Crystal record: EuPd4Bi12 (Im-3)

The starting structure is that of BaRu4Sb12 (Im-3), with Ba replaced by Eu, Sb replaced by Bi, and Ru replaced by Pd.

Method
VASP relaxed the atoms and the lattice in PBE+U, with PBE PAW potentials (Pd, Eu, Bi), a 520 eV cutoff, Gaussian smearing of 0.1 eV, U = 6 eV on Eu f and 4×4×4 k-points along the computed cell's own vectors. The spins are collinear and spin–orbit coupling is left out, so no moment has an orbital part. An atom's moment is the part within a sphere round it, so the atoms' moments needn't add up to the cell's.

Computing times, on virtual CPUs of a shared server
Method | k-points | Work | Runs | Total CPU time
PBE+U (VASP) | 4×4×4 | 1 cell of 17 atoms, relaxed | 2 | 33 min
A total includes any relaxation, mostly from another method's geometry, and further runs for band edges, spin states, other properties or references, whose cells and meshes can differ.

The PBE+U formation energy is against the pure elements, each relaxed by the same method, and has no fitted corrections. In a test on known compounds, such values lay typically 0.05 eV per atom from measured enthalpies, and over 0.18 in one case of ten. It doesn't show whether the crystal is stable against other compounds.

Structure
The crystal is cubic (Im-3). Its 17-atom cell in POSCAR format:
EuPd4Bi12
1.0
-5.0107 5.0107 5.0107
5.0107 -5.0107 5.0107
5.0107 5.0107 -5.0107
Pd Eu Bi
4 1 12
Direct
0 0 0.5
0.5 0 0
0 0.5 0
0.5 0.5 0.5
0 0 0
0.1597 0.6612 0.8209
0.1597 0.3388 0.4985
0.8209 0.1597 0.6612
0.6612 0.5015 0.8403
0.5015 0.8403 0.6612
0.3388 0.1791 0.8403
0.4985 0.1597 0.3388
0.3388 0.4985 0.1597
0.6612 0.8209 0.1597
0.1791 0.8403 0.3388
0.8403 0.6612 0.5015
0.8403 0.3388 0.1791

Spin moments in μB, in the same order of atoms:
PBE+U: 0.00 0.00 0.00 0.00 6.76 0.00 0.00 0.00 0.00 0.00 0.00 0.00 0.00 0.00 0.00 0.00 0.00

Results
Net spin moment of the 17-atom cell: PBE+U gives 7.11 μB
Formation energy: PBE+U gives −0.259 eV/atom
Volume: PBE+U gives 29.60 Å³ per atom

In PBE+U the state given has parallel spins, and no gap or one of under 0.1 eV. Its spins started with sizes of 7 μB on Eu. The crystal was relaxed from a start with parallel spins. No other order was tried, so the true one is left open. The relaxation kept the symmetry of the atoms and their starting spins. Any distortions of under 0.02 Å were then averaged out.